Relaxed structures from a DFT study of S on O's site in ZnInGaO4 (R3m)

They can include metastable forms and reference structures, such as a clean host or a free molecule. Learned potentials proposed many of the starting structures, and made any amorphous part.

A periodic cell (Ga9In9O35SZn9), relaxed in r2SCAN:
63
Lattice="-4.966 -8.6013 0 4.966 -8.6013 0 -1.6553 -4.7785 8.5883" pbc="T T T"
Zn -0.004 -5.73 0.013
Zn 0.009 -11.468 0.389
O -0.005 -15.281 0.548
O -3.302 -9.561 0.531
O 3.3 -9.556 0.548
O -1.667 -6.698 0.539
O 1.68 -6.702 0.543
O 0.003 -3.805 0.537
O -1.719 -12.466 0.63
O 1.721 -12.46 0.625
O 0.006 -9.476 0.631
O -0.004 -5.728 2.443
O 0.011 -17.206 2.502
Ga 0.012 -15.287 2.504
O 1.666 -14.349 2.517
O -3.328 -11.456 2.518
O 0.009 -11.469 2.476
O 3.331 -11.466 2.515
Ga -3.304 -9.558 2.496
Ga 3.316 -9.565 2.503
O -1.673 -8.587 2.52
Ga -1.655 -6.688 2.512
Ga 1.652 -6.684 2.496
Ga 0.001 -3.819 2.511
O -1.651 -14.34 2.577
Ga -1.692 -12.427 2.555
Ga 1.701 -12.447 2.567
Ga -0.013 -9.518 2.555
O 1.665 -8.597 2.576
O -1.641 -18.189 4.439
O -3.358 -15.262 4.434
O 0.034 -15.286 4.44
O -4.965 -12.439 4.464
O -1.644 -12.357 4.468
O 1.649 -12.418 4.48
O -3.27 -9.58 4.456
O -0.049 -9.596 4.467
O -1.64 -6.68 4.466
In 0.073 -17.244 5.428
In -1.659 -14.257 5.399
In 1.588 -8.636 5.397
In 1.661 -14.336 5.541
In 3.318 -11.469 5.541
In -3.318 -11.464 5.557
In 0.001 -11.465 5.601
In -1.661 -8.596 5.556
In -0.003 -5.727 5.561
O -3.311 -13.351 6.583
O 0.002 -13.364 6.584
O -4.954 -10.53 6.589
O -1.662 -10.507 6.63
O 1.647 -10.518 6.585
O -0.023 -7.654 6.581
O -3.287 -7.643 6.587
O -1.664 -4.771 6.611
S -1.666 -16.237 6.816
Zn -3.3 -13.377 8.543
Zn -0.006 -13.389 8.539
Zn 1.662 -10.499 8.54
Zn -3.315 -7.655 8.549
Zn 0.005 -7.654 8.542
Zn -4.959 -10.502 8.551
Zn -1.655 -4.777 8.572

A periodic cell (Ga9In9O35SZn9, charge +2), relaxed in r2SCAN:
63
Lattice="-4.966 -8.6013 0 4.966 -8.6013 0 -1.6553 -4.7785 8.5883" pbc="T T T"
Zn -1.65 -14.351 0.015
Zn 1.67 -8.597 0.017
Zn -0.612 -11.117 0.365
O -3.281 -9.574 0.535
O 0.013 -15.314 0.551
O -1.864 -12.485 0.629
O 3.337 -9.554 0.552
O -0.053 -9.349 0.627
O 1.664 -6.693 0.564
O -1.682 -6.604 0.554
O -0.086 -3.843 0.556
O 1.641 -14.18 2.349
O 3.165 -11.531 2.341
O -0.012 -11.461 2.382
Ga 0.03 -15.267 2.497
O -1.639 -14.354 2.543
O -3.373 -11.484 2.525
Ga -3.267 -9.58 2.473
Ga 3.304 -9.591 2.497
O 1.678 -8.604 2.537
O -1.671 -8.537 2.522
Ga 1.692 -6.71 2.527
Ga -1.662 -6.632 2.514
Ga -0.053 -3.844 2.514
O 0.029 -17.217 2.614
Ga -1.734 -12.455 2.578
Ga -0.013 -9.472 2.578
O 0.049 -5.762 2.574
Ga 1.576 -12.379 2.797
O -1.65 -18.24 4.445
O 0.073 -15.258 4.448
O -3.146 -9.648 4.411
O -5.002 -12.431 4.452
O -1.589 -12.396 4.474
O 0.012 -9.628 4.474
O -1.669 -6.655 4.454
O -3.163 -15.374 4.561
O 1.648 -12.419 4.621
In 0.171 -17.301 5.196
In -1.568 -14.266 5.49
In -3.278 -11.5 5.524
In 1.639 -8.706 5.493
In -1.606 -8.611 5.529
In 0.039 -5.758 5.498
In 1.7 -14.365 5.65
In 3.361 -11.494 5.646
In 0.003 -11.469 5.69
O -4.886 -10.545 6.541
O -3.24 -7.698 6.548
O -3.262 -13.411 6.573
O 0.021 -13.399 6.648
O -1.647 -10.516 6.629
O 1.686 -10.519 6.646
O 0.055 -7.669 6.577
O -1.588 -4.816 6.631
S -1.217 -16.502 7.102
O -0.293 -17.037 8.439
Zn -0.021 -19.11 8.503
Zn 1.634 -16.232 8.514
Zn -3.371 -13.245 8.528
Zn -0.148 -7.659 8.531
Zn -6.602 -13.391 8.573
Zn -1.637 -10.523 8.581

A periodic cell (Ga9In9O35SZn9, charge +4), relaxed in r2SCAN:
63
Lattice="-4.966 -8.6013 0 4.966 -8.6013 0 -1.6553 -4.7785 8.5883" pbc="T T T"
Zn -0.215 -11.333 0.343
Zn -3.262 -6.126 0.27
O -1.751 -12.407 0.544
O -3.315 -9.523 0.522
O 0.01 -9.487 0.549
O -0.091 -15.328 0.564
O 3.308 -9.544 0.564
O -1.523 -6.724 0.615
O 1.649 -6.678 0.563
O -0.034 -3.814 0.559
O 1.66 -14.241 2.336
O 0.055 -11.502 2.363
O 3.189 -11.503 2.422
Ga -3.281 -9.555 2.448
Ga -0.056 -15.214 2.475
O -1.694 -14.28 2.53
Ga -1.723 -12.395 2.516
O -3.358 -11.446 2.498
Ga 3.279 -9.565 2.496
Ga -0.014 -9.517 2.532
O -1.656 -8.583 2.517
Ga 1.665 -6.671 2.511
Ga -0.036 -3.794 2.521
O 0 -17.161 2.649
O 1.647 -8.585 2.596
Ga -1.593 -6.675 2.574
O 0.053 -5.696 2.65
Ga 1.625 -12.43 2.784
O 0.012 -15.077 4.416
O -1.622 -12.305 4.423
O -3.24 -9.601 4.432
O -0.071 -9.64 4.438
O -1.645 -18.173 4.508
O -5.008 -12.3 4.511
O -1.688 -6.637 4.473
O -3.178 -15.333 4.563
O 1.579 -12.431 4.602
In 0.138 -17.042 4.991
In -1.658 -14.16 5.411
In 1.546 -8.675 5.366
In -3.295 -11.44 5.486
In -1.638 -8.574 5.542
In 0.009 -5.708 5.511
In 3.243 -11.492 5.557
In 1.674 -14.307 5.675
In -0.055 -11.447 5.682
O -3.286 -7.632 6.516
O -0.076 -13.415 6.633
O -3.309 -13.322 6.558
O -1.729 -10.481 6.616
O 1.621 -10.474 6.584
O 0.051 -7.641 6.55
O -1.623 -4.745 6.619
O -5.105 -10.456 6.871
S -0.835 -17.612 7.198
O -0.091 -17.145 8.519
Zn -3.303 -13.37 8.527
Zn 1.606 -10.477 8.55
Zn -3.202 -7.575 8.473
Zn -0.072 -7.623 8.518
Zn 0.011 -13.339 8.585
Zn -1.626 -10.476 8.562
Zn -1.674 -4.802 8.555

A periodic cell (Ga9In9O35SZn9, charge +1, atomic moments summing to 0.9 μB), relaxed in r2SCAN:
63
Lattice="-4.966 -8.6013 0 4.966 -8.6013 0 -1.6553 -4.7785 8.5883" pbc="T T T"
Zn -0.007 -5.73 0.012
Zn 0.007 -11.472 0.442
O -0.003 -15.289 0.549
O -3.311 -9.557 0.522
O 3.308 -9.556 0.549
O -1.671 -6.687 0.543
O 1.672 -6.699 0.545
O -0.014 -3.811 0.545
O -1.699 -12.457 0.605
O 1.707 -12.452 0.618
O 0.003 -9.504 0.602
O 0.002 -11.469 2.427
O 0.011 -17.208 2.533
Ga 0.004 -15.293 2.503
O 1.656 -14.346 2.524
O -3.329 -11.466 2.478
O 3.318 -11.461 2.532
Ga -3.302 -9.562 2.482
Ga 3.314 -9.557 2.503
O -1.666 -8.587 2.481
O 1.655 -8.599 2.541
Ga -1.655 -6.685 2.514
Ga 1.653 -6.688 2.504
O 0.003 -5.735 2.467
Ga -0.005 -3.824 2.514
O -1.656 -14.337 2.55
Ga 1.706 -12.454 2.591
Ga -1.711 -12.439 2.563
Ga -0.016 -9.502 2.563
O -3.245 -9.597 4.436
O -1.658 -18.158 4.456
O -3.322 -15.289 4.458
O 0.002 -15.289 4.455
O -4.959 -12.433 4.463
O -1.633 -12.354 4.461
O 1.629 -12.411 4.486
O -0.048 -9.613 4.461
O -1.644 -6.692 4.462
In 0.099 -17.258 5.395
In -1.658 -14.241 5.426
In 1.568 -8.649 5.431
In 1.656 -14.343 5.543
In 3.316 -11.466 5.54
In -3.314 -11.465 5.565
In -0.001 -11.467 5.629
In -1.66 -8.6 5.561
In -0.003 -5.734 5.551
O -3.308 -13.359 6.582
O -0.002 -13.374 6.592
O -4.954 -10.519 6.579
O -1.662 -10.507 6.632
O 1.65 -10.515 6.593
O -3.299 -7.653 6.58
O -0.018 -7.659 6.585
O -1.665 -4.772 6.592
S -1.644 -16.252 6.868
Zn -3.317 -13.364 8.546
Zn 0.008 -13.379 8.548
Zn -4.966 -10.515 8.54
Zn 1.66 -10.519 8.547
Zn -3.308 -7.643 8.539
Zn -1.656 -4.776 8.55
Zn -0.017 -7.651 8.552

A periodic cell (Ga9In9O35SZn9, charge +3, atomic moments summing to 0.8 μB), relaxed in r2SCAN:
63
Lattice="-4.966 -8.6013 0 4.966 -8.6013 0 -1.6553 -4.7785 8.5883" pbc="T T T"
Zn 1.681 -8.582 0.004
Zn 3.307 -5.765 0.004
Zn -0.588 -11.126 0.429
O -3.278 -9.576 0.523
O 3.336 -9.543 0.55
O 0.001 -15.319 0.551
O -1.831 -12.48 0.599
O -0.039 -9.372 0.599
O 1.658 -6.691 0.563
O -1.677 -6.615 0.557
O -0.073 -3.842 0.558
O 1.63 -14.187 2.357
O -0.006 -11.462 2.362
O 3.169 -11.519 2.353
Ga 0.017 -15.273 2.494
O -1.646 -14.347 2.539
O -3.359 -11.49 2.495
Ga -3.264 -9.583 2.457
Ga 3.304 -9.58 2.492
O 1.671 -8.601 2.537
O -1.661 -8.546 2.494
Ga 1.684 -6.705 2.523
Ga -1.663 -6.637 2.519
Ga -0.048 -3.842 2.519
O 0.034 -17.222 2.616
Ga -1.743 -12.463 2.591
Ga -0.009 -9.458 2.59
O 0.044 -5.759 2.575
Ga 1.594 -12.388 2.805
O -3.14 -9.654 4.401
O -1.655 -18.208 4.454
O 0.042 -15.269 4.458
O -4.998 -12.414 4.453
O -1.591 -12.381 4.471
O -0.005 -9.633 4.47
O -1.681 -6.668 4.454
O -3.167 -15.374 4.562
O 1.636 -12.413 4.622
In 0.159 -17.298 5.15
In -1.586 -14.257 5.474
In -3.284 -11.501 5.546
In 1.623 -8.7 5.471
In -1.612 -8.607 5.547
In 0.028 -5.751 5.495
In 1.691 -14.363 5.643
In 3.352 -11.486 5.643
In 0.005 -11.469 5.707
O -4.899 -10.504 6.545
O -3.287 -7.708 6.55
O -3.266 -13.414 6.573
O 0.004 -13.41 6.639
O -1.653 -10.512 6.63
O 1.685 -10.498 6.64
O 0.055 -7.667 6.574
O -1.6 -4.81 6.622
S -1.146 -16.538 7.208
O -0.239 -17.064 8.455
Zn -3.374 -13.25 8.526
Zn -4.989 -10.564 8.515
Zn -0.143 -7.655 8.526
Zn -3.279 -7.602 8.521
Zn -6.597 -13.394 8.562
Zn -1.643 -10.52 8.583

A periodic cell (Ga9In9O35SZn9, charge +6), relaxed in r2SCAN:
63
Lattice="-4.966 -8.6013 0 4.966 -8.6013 0 -1.6553 -4.7785 8.5883" pbc="T T T"
O 1.606 -12.399 0.125
Zn -0.282 -11.303 0.283
Zn -3.259 -6.058 0.254
Zn -1.403 -2.771 0.254
O -0.059 -15.297 0.506
O -1.735 -12.434 0.515
O -3.295 -9.559 0.481
O -0.014 -9.482 0.519
O 3.29 -9.513 0.506
O -1.549 -6.717 0.63
O 1.611 -6.661 0.582
O 0.054 -3.893 0.622
O 0.059 -11.501 2.326
Ga -0.052 -15.18 2.421
O 1.65 -14.231 2.369
O 3.212 -11.509 2.377
Ga -3.235 -9.598 2.374
Ga 3.203 -9.563 2.429
O -0.02 -17.183 2.502
O -1.698 -14.302 2.53
Ga -1.686 -12.413 2.506
O -3.327 -11.476 2.547
Ga -0.01 -9.533 2.508
O 1.62 -8.576 2.535
Ga 1.638 -6.675 2.527
O -1.649 -8.589 2.562
Ga -1.644 -6.689 2.597
Ga 0 -3.829 2.593
Ga 1.619 -12.406 2.796
O -0.002 -5.732 2.822
O 0.011 -15.152 4.434
O -1.568 -12.332 4.419
O -0.018 -9.674 4.421
O -3.251 -9.595 4.408
O 3.229 -9.617 4.447
In -0.006 -17.172 4.623
O -3.177 -15.363 4.577
O 1.606 -12.389 4.61
O -5.036 -12.245 4.562
O -1.853 -6.72 4.566
In -1.665 -14.181 5.415
In -3.25 -11.471 5.431
In -1.615 -8.655 5.422
In 1.536 -8.662 5.42
In -0.023 -5.718 5.5
In 1.616 -14.271 5.64
In 3.246 -11.458 5.639
In -0.029 -11.448 5.691
O -3.324 -13.326 6.525
O -0.049 -7.656 6.522
O -0.064 -13.431 6.625
O -1.732 -10.463 6.584
O 1.674 -10.425 6.623
O -1.661 -4.772 6.608
O 0.001 -18.673 6.843
O 1.199 -16.513 6.792
S -0.13 -17.178 7.205
Zn -3.307 -13.343 8.482
Zn -1.652 -10.512 8.531
Zn -0.047 -7.658 8.484
Zn -1.647 -4.788 8.547
Zn -0.029 -13.31 8.582
Zn 1.578 -10.506 8.58

A periodic cell (Ga9In9O35SZn9, charge +5, atomic moments summing to 0.7 μB), relaxed in r2SCAN:
63
Lattice="-4.966 -8.6013 0 4.966 -8.6013 0 -1.6553 -4.7785 8.5883" pbc="T T T"
Zn -1.623 -8.547 0.002
O -1.685 -12.409 0.117
O 0.045 -15.211 0.314
Zn 0.489 -11.327 0.256
Zn 1.1 -2.531 0.295
O 0.134 -9.477 0.502
O 3.407 -9.545 0.506
O 1.748 -6.699 0.511
O -0.089 -3.902 0.523
O 1.812 -12.57 0.613
O -3.407 -9.351 0.573
O -1.636 -6.649 0.566
Ga 0.051 -15.223 2.155
O -3.221 -11.461 2.304
O 0.01 -11.504 2.324
O -1.535 -14.248 2.443
Ga 3.413 -9.541 2.437
O -1.603 -8.597 2.386
Ga 1.753 -6.666 2.447
O 3.364 -11.449 2.489
Ga -3.269 -9.467 2.515
Ga 0.024 -9.537 2.451
Ga -1.593 -6.707 2.509
O 0.078 -5.75 2.534
Ga 0.026 -3.841 2.517
Ga 1.741 -12.473 2.569
O 1.72 -8.609 2.603
O 0.039 -17.007 2.672
Ga -1.618 -12.378 2.679
O 1.624 -14.437 2.776
O -1.498 -18.172 4.393
O -3.158 -15.285 4.438
O -4.841 -12.353 4.412
O 1.696 -12.403 4.449
O -3.227 -9.626 4.394
O -0.072 -9.622 4.38
O -1.61 -12.403 4.524
O -1.472 -6.798 4.503
In 1.69 -8.732 5.018
In 0.116 -17.201 5.332
In 0.118 -5.651 5.354
In -1.607 -14.306 5.546
In 1.81 -14.322 5.45
In 3.399 -11.455 5.489
In -1.654 -8.678 5.484
In -3.252 -11.466 5.613
In 0.057 -11.489 5.564
O 1.711 -10.455 6.41
O 0.097 -13.495 6.505
O -4.906 -10.423 6.498
O -3.304 -7.62 6.49
O -1.531 -4.79 6.467
O -3.265 -13.409 6.595
O -1.578 -10.488 6.604
O 0.402 -7.712 6.736
O -2.101 -16.286 6.845
S -3.375 -16.039 7.707
Zn 1.647 -10.591 8.324
Zn 3.28 -13.285 8.37
Zn -4.845 -10.53 8.4
Zn 0.117 -13.348 8.479
Zn -3.314 -7.652 8.495
Zn -1.609 -10.566 8.563

A periodic cell (Ga9In9O35SZn9), relaxed in r2SCAN:
63
Lattice="-4.966 -8.6013 0 4.966 -8.6013 0 -1.6553 -4.7785 8.5883" pbc="T T T"
Zn -1.645 -14.326 0.003
Zn 1.652 -8.616 0.002
Zn -0.013 -5.728 0.018
S 1.66 -12.429 0.358
O 1.661 -6.694 0.543
O -0.021 -15.328 0.582
O -1.712 -12.419 0.58
O -3.311 -9.558 0.565
O -0.033 -9.512 0.579
O 3.33 -9.52 0.583
O -1.656 -6.738 0.573
O 0.039 -3.801 0.572
O -0.006 -5.73 2.445
O 0.007 -17.205 2.519
O -1.652 -14.328 2.511
Ga -1.658 -12.414 2.548
Ga -3.316 -9.553 2.548
Ga -0.009 -9.558 2.548
O 1.65 -8.606 2.512
Ga -1.657 -6.692 2.537
Ga 1.651 -6.686 2.512
Ga 0.001 -3.819 2.537
Ga -0.003 -15.299 2.554
O 1.651 -14.355 2.624
Ga 1.645 -12.417 2.635
O -3.31 -11.458 2.556
O -0.026 -11.452 2.563
O 3.327 -11.452 2.62
Ga 3.317 -9.548 2.554
O -1.663 -8.606 2.556
O -1.654 -18.128 4.497
O -3.336 -15.276 4.45
O -0.025 -15.307 4.497
O -4.957 -12.467 4.472
O -1.641 -12.424 4.499
O 1.625 -12.405 4.532
O 0.005 -9.567 4.5
O -3.326 -9.547 4.495
O -1.613 -6.676 4.473
In -1.668 -14.325 5.517
In 1.655 -14.332 5.5
In -3.304 -11.474 5.501
In 3.307 -11.469 5.501
In -1.649 -8.601 5.505
In 1.642 -8.594 5.516
In -0.008 -17.196 5.599
In -0.012 -11.46 5.625
In 0 -5.733 5.565
O -4.971 -10.577 6.534
O -3.258 -7.606 6.537
O -1.725 -16.205 6.556
O -3.315 -13.374 6.607
O -0.006 -13.397 6.624
O -1.68 -10.497 6.632
O 1.669 -10.495 6.625
O -0.004 -7.643 6.607
O -1.664 -4.772 6.609
Zn -1.89 -16.113 8.495
Zn -4.977 -10.783 8.467
Zn -3.086 -7.503 8.47
Zn -3.325 -13.389 8.562
Zn -0.001 -7.63 8.562
Zn -1.653 -4.782 8.57

A periodic cell (Ga9In9O35SZn9, charge +2), relaxed in r2SCAN:
63
Lattice="-4.966 -8.6013 0 4.966 -8.6013 0 -1.6553 -4.7785 8.5883" pbc="T T T"
Zn 0.004 -5.737 0.001
Zn -1.647 -14.343 0.052
Zn 1.666 -8.604 0.053
Zn -0.639 -11.099 0.377
O 0.001 -15.344 0.573
O -1.888 -12.458 0.619
O -3.277 -9.577 0.562
O 3.357 -9.532 0.572
O -0.087 -9.338 0.619
O 1.653 -6.689 0.556
O -1.705 -6.609 0.562
O -0.096 -3.82 0.562
O 1.624 -14.17 2.392
O -0.02 -11.456 2.446
O 3.151 -11.522 2.392
Ga 0.019 -15.276 2.517
O -1.643 -14.347 2.511
Ga -3.275 -9.577 2.503
Ga 3.308 -9.579 2.517
O 1.673 -8.604 2.51
Ga 1.684 -6.705 2.524
Ga -1.668 -6.628 2.517
O 0.041 -5.757 2.532
Ga -0.06 -3.842 2.517
O 0.029 -17.218 2.622
Ga -1.735 -12.455 2.6
O -3.37 -11.487 2.559
Ga -0.011 -9.471 2.601
O -1.668 -8.54 2.56
Ga 1.57 -12.374 2.856
O -5.011 -12.451 4.445
O -3.168 -9.64 4.433
O -1.654 -6.638 4.445
O -1.653 -18.217 4.466
O -3.175 -15.369 4.541
O 0.053 -15.263 4.466
O -1.578 -12.435 4.501
O 0.05 -9.618 4.501
O 1.633 -12.412 4.671
In 0.139 -17.282 5.267
In -1.577 -14.334 5.547
In -3.265 -11.526 5.502
In 1.695 -8.669 5.548
In -1.582 -8.612 5.501
In 0.041 -5.757 5.503
In 1.704 -14.365 5.64
In 3.36 -11.496 5.64
In 0.007 -11.473 5.743
O -4.873 -10.578 6.506
O -3.207 -7.693 6.506
O -3.262 -13.434 6.584
O -1.648 -10.516 6.635
O 0.072 -7.66 6.585
O -1.588 -4.817 6.642
O 0.011 -13.447 6.677
O 1.719 -10.488 6.677
O -1.248 -16.482 6.758
S -0.498 -16.914 8.24
Zn -3.388 -13.243 8.529
Zn -5.02 -10.611 8.471
Zn -0.157 -7.647 8.53
Zn -3.253 -7.55 8.471
Zn -6.587 -13.4 8.584

A periodic cell (Ga9In9O35SZn9, charge +2, atomic moments summing to 1.6 μB), relaxed in r2SCAN:
63
Lattice="-4.966 -8.6013 0 4.966 -8.6013 0 -1.6553 -4.7785 8.5883" pbc="T T T"
Zn -1.652 -14.336 0.025
Zn -4.937 -8.61 0.008
Zn 1.654 -8.608 0.018
Zn 0.001 -5.738 0.019
S 1.594 -12.356 0.24
O 1.659 -6.696 0.547
O -0.009 -15.327 0.573
O -1.706 -12.409 0.562
O -3.287 -9.574 0.554
O -0.044 -9.514 0.56
O 3.341 -9.518 0.571
O -1.653 -6.715 0.577
O 0.025 -3.813 0.569
O 0.067 -11.509 2.449
O 0.013 -17.212 2.527
Ga 0.005 -15.296 2.542
O -1.644 -14.329 2.491
O 1.664 -14.292 2.515
Ga -1.648 -12.425 2.546
O -3.306 -11.481 2.534
O 3.261 -11.51 2.488
Ga -3.296 -9.567 2.527
Ga 0.003 -9.566 2.54
Ga 3.313 -9.562 2.537
O -1.644 -8.603 2.538
O 1.654 -8.615 2.496
Ga 1.659 -6.692 2.513
O 0.001 -5.732 2.474
Ga -1.646 -6.691 2.559
Ga 0.003 -3.831 2.555
Ga 1.66 -12.441 2.822
O -1.652 -18.198 4.471
O -3.311 -15.291 4.454
O 0.023 -15.279 4.477
O -4.992 -12.42 4.486
O -1.592 -12.397 4.477
O -3.297 -9.568 4.468
O 0.01 -9.629 4.473
O -1.657 -6.671 4.486
O 1.644 -12.412 4.648
In 0.013 -17.21 5.473
In -1.647 -14.313 5.487
In -3.288 -11.47 5.5
In -1.636 -8.621 5.493
In 1.641 -8.624 5.479
In 0.007 -5.737 5.547
In 1.659 -14.344 5.607
In 3.321 -11.464 5.627
In -0.011 -11.46 5.708
O -1.685 -16.235 6.538
O -3.299 -13.373 6.587
O -4.939 -10.517 6.587
O -1.685 -10.494 6.642
O -3.28 -7.657 6.566
O 0.007 -7.661 6.588
O -1.631 -4.792 6.644
O -0.023 -13.417 6.651
O 1.676 -10.471 6.657
Zn -2.006 -16.042 8.423
Zn -3.333 -13.358 8.543
Zn -4.971 -10.775 8.508
Zn -0.021 -7.641 8.541
Zn -3.05 -7.481 8.475

A periodic cell (Ga9In9O35SZn9, charge +4), relaxed in r2SCAN:
63
Lattice="-4.966 -8.6013 0 4.966 -8.6013 0 -1.6553 -4.7785 8.5883" pbc="T T T"
Zn 1.694 -8.569 0.04
Zn 3.267 -5.74 0.042
Zn -0.595 -11.158 0.211
Zn -3.318 -6.323 0.234
O -0.111 -15.447 0.578
O -1.875 -12.441 0.562
O -3.27 -9.551 0.553
O 3.303 -9.626 0.571
O 0.007 -9.454 0.578
O -1.541 -6.705 0.611
O 1.62 -6.683 0.59
O -0.099 -3.822 0.572
O 1.646 -14.24 2.308
O 0.061 -11.517 2.291
O 3.18 -11.535 2.44
Ga -0.037 -15.27 2.512
O -1.661 -14.32 2.487
Ga -1.694 -12.434 2.525
Ga -3.258 -9.576 2.487
Ga 3.292 -9.6 2.525
Ga 1.676 -6.685 2.547
Ga -0.043 -3.796 2.542
O -3.345 -11.479 2.565
Ga 0.027 -9.536 2.566
O -1.627 -8.584 2.558
O 1.683 -8.597 2.556
Ga -1.591 -6.666 2.58
O 0.017 -17.217 2.663
O 0.058 -5.689 2.68
Ga 1.602 -12.436 2.825
O 0.043 -15.145 4.436
O -1.529 -12.377 4.431
O -1.62 -18.191 4.529
O -3.205 -9.617 4.451
O 0.032 -9.637 4.476
O -1.673 -6.623 4.479
O -3.155 -15.327 4.568
O 1.633 -12.419 4.643
O -4.987 -12.266 4.566
In 0.132 -17.121 5.076
In -3.192 -11.486 5.431
In -1.588 -14.234 5.502
In -1.597 -8.58 5.512
In 1.641 -8.637 5.508
In 0.04 -5.703 5.501
In 1.703 -14.32 5.682
In 3.295 -11.454 5.651
In 0.01 -11.445 5.718
O -3.289 -7.668 6.488
O -3.266 -13.33 6.569
O -1.683 -10.49 6.608
O 0.047 -7.619 6.571
O -1.575 -4.746 6.646
O -0.006 -13.402 6.668
O 1.701 -10.455 6.668
O -1.33 -16.477 6.867
O -0.073 -18.672 6.951
S -0.526 -17.435 7.908
Zn -3.287 -13.341 8.53
Zn -3.31 -7.648 8.46
Zn -0.175 -7.637 8.519
Zn -1.619 -10.477 8.555
Zn -1.68 -4.92 8.573

A periodic cell (Ga9In9O35SZn9, charge +1, atomic moments summing to 0.8 μB), relaxed in r2SCAN:
63
Lattice="-4.966 -8.6013 0 4.966 -8.6013 0 -1.6553 -4.7785 8.5883" pbc="T T T"
Zn -1.65 -14.345 0.005
Zn 1.663 -8.604 0.002
Zn 0 -5.738 0.02
S 1.626 -12.409 0.343
O 1.66 -6.696 0.546
O -0.022 -15.336 0.579
O -1.704 -12.425 0.564
O -3.3 -9.568 0.555
O -0.023 -9.516 0.562
O 3.334 -9.518 0.579
O -1.666 -6.707 0.568
O 0.009 -3.808 0.566
O -0.002 -5.734 2.45
O 0.015 -17.212 2.52
O -1.646 -14.331 2.5
O -3.306 -11.473 2.521
O -0.001 -11.468 2.5
Ga -3.306 -9.561 2.541
O -1.65 -8.603 2.516
O 1.655 -8.611 2.505
Ga 1.656 -6.69 2.517
Ga 0.001 -15.305 2.557
O 1.656 -14.348 2.588
Ga -1.654 -12.424 2.554
O 3.322 -11.463 2.582
Ga 0 -9.558 2.552
Ga 3.323 -9.551 2.556
Ga -1.653 -6.69 2.557
Ga 0.002 -3.825 2.556
Ga 1.661 -12.428 2.676
O -1.649 -18.146 4.495
O -3.321 -15.284 4.456
O -0.01 -15.305 4.496
O -4.954 -12.459 4.484
O -1.623 -12.416 4.492
O -3.304 -9.56 4.483
O 0.007 -9.59 4.49
O -1.619 -6.687 4.485
O 1.632 -12.409 4.551
In -1.655 -14.324 5.514
In 1.66 -14.336 5.528
In -3.294 -11.477 5.513
In 3.314 -11.473 5.531
In -1.641 -8.614 5.517
In 1.647 -8.607 5.51
In 0.005 -17.206 5.56
In -0.003 -11.466 5.648
In 0.01 -5.739 5.569
O -1.707 -16.217 6.566
O -3.3 -13.377 6.614
O -0.004 -13.405 6.63
O -4.959 -10.563 6.553
O -1.673 -10.503 6.638
O 1.676 -10.495 6.632
O 0.005 -7.656 6.61
O -3.265 -7.625 6.553
O -1.653 -4.781 6.616
Zn -1.956 -16.074 8.469
Zn -4.995 -10.792 8.473
Zn -3.086 -7.484 8.475
Zn -3.329 -13.367 8.57
Zn -0.02 -7.641 8.565
Zn -1.642 -4.789 8.575

A periodic cell (Ga9In9O35SZn9, charge +3, atomic moments summing to 0.8 μB), relaxed in r2SCAN:
63
Lattice="-4.966 -8.6013 0 4.966 -8.6013 0 -1.6553 -4.7785 8.5883" pbc="T T T"
Zn -1.658 -14.369 0.047
Zn 1.683 -8.584 0.046
Zn 0.006 -5.735 0.006
Zn -0.684 -11.082 0.373
O -0.011 -15.357 0.575
O -1.854 -12.468 0.593
O -3.265 -9.584 0.555
O 3.359 -9.522 0.574
O -0.057 -9.378 0.591
O 1.645 -6.686 0.572
O -1.69 -6.62 0.566
O -0.09 -3.825 0.565
O 1.628 -14.175 2.367
O 0.006 -11.474 2.394
O 3.157 -11.52 2.376
Ga 0.016 -15.276 2.518
O -1.644 -14.343 2.514
O -3.351 -11.497 2.527
Ga -3.265 -9.583 2.495
Ga 3.307 -9.578 2.519
O -1.646 -8.555 2.525
O 1.669 -8.606 2.514
Ga 1.678 -6.702 2.538
Ga -1.663 -6.638 2.529
Ga -0.052 -3.836 2.53
O 0.035 -17.222 2.636
Ga -1.721 -12.458 2.608
Ga 0 -9.487 2.608
O 0.033 -5.749 2.565
Ga 1.59 -12.387 2.865
O -3.157 -9.645 4.426
O -1.658 -18.211 4.474
O -3.177 -15.366 4.547
O 0.046 -15.255 4.469
O -5 -12.413 4.466
O -1.574 -12.409 4.497
O 0.032 -9.635 4.498
O -1.675 -6.659 4.46
O 1.639 -12.414 4.676
In 0.137 -17.274 5.196
In -1.589 -14.301 5.521
In -3.264 -11.509 5.53
In 1.661 -8.672 5.524
In -1.593 -8.617 5.526
In 0.036 -5.751 5.5
In 1.697 -14.367 5.656
In 3.36 -11.484 5.657
In 0.007 -11.472 5.75
O -3.26 -7.714 6.536
O -3.267 -13.422 6.585
O -4.88 -10.509 6.551
O -1.651 -10.512 6.643
O 0.061 -7.657 6.584
O -1.588 -4.813 6.64
O 0.004 -13.448 6.676
O 1.717 -10.48 6.676
O -1.264 -16.473 6.78
S -0.521 -16.915 8.165
Zn -3.377 -13.248 8.528
Zn -5.023 -10.667 8.508
Zn -0.158 -7.655 8.527
Zn -3.224 -7.527 8.496
Zn -6.574 -13.412 8.579
